Trigonal ZrZnO3 from first principles

ZrZnO3 was modelled from CeZnO3 (R32; itself made from Al2O3 by substitution) by replacing Ce by Zr.

The geometry is from PBEsol (our DFT code, 420 eV cutoff) under symmetry constraints. Single-point runs followed with vdW-DF-cx+U (VASP; U = 4 eV on Mn d, U = 7.5 eV on Zn d, U = 4.5 eV on Ce f). Values from the machine-learned potential MACE-MPA-0 follow a separate relaxation.

Computing times, on virtual CPUs of a shared Intel Xeon (Granite Rapids) server
Method | k-points | One run
PBEsol (our DFT code) | 6×6×6 | 77 s on 1 CPU
vdW-DF-cx+U (VASP) | 6×6×6 | not given
r2SCAN+rVV10 (our DFT code) | 6×6×6 | 60 s on 1 CPU
MACE-MPA-0 | n/a | under 1 s on 1 CPU
One run is the wall time to compute the 10-atom cell from scratch, at fixed geometry with those k-points, plus any analysis of its bands, orbitals and charges, which differs between methods.

In PBEsol, the valence edge lies off the points of symmetry and was only roughly located, which at times puts the hole mass 10% or more off.

Property | Method and value
Band gap (eV) | PBEsol gives 3.28, vdW-DF-cx+U gives 3.82
Formation energy (eV/atom) | PBEsol gives −2.566
Volume per atom (Å³) | PBEsol gives 11.68, MACE-MPA-0 gives 12.38
Bulk modulus (GPa) | PBEsol gives 156
Harmonic-mean electron mass (m_e) | PBEsol gives 0.458
Harmonic-mean hole mass (m_e) | PBEsol gives 1.63

In PBEsol the gap is indirect; the valence edge is mainly O p; the conduction edge is mainly Zr d, Zn s and O s.

At 0 K, PBEsol finds no imaginary vibration at the zone centre, though MACE-MPA-0 finds it unstable against strain.

The crystal is trigonal (R32). Its primitive cell in extended XYZ format, in Å:
10
Lattice="2.6333 1.5203 4.8632 -2.6333 1.5203 4.8632 0 -3.0407 4.8632" pbc="T T T"
O 1.079 1.52 4.863
O -0.819 -1.418 7.295
O 0.777 -1.695 4.863
O -1.856 0.175 4.863
O -0.819 1.418 7.295
O 1.638 0 7.295
Zn 0 0 5.62
Zn 0 0 8.969
Zr 0 0 13.064
Zr 0 0 1.525

Zr has 6 O at 2.03 to 2.18 Å; Zn has 6 O at 2.01 to 2.34 Å.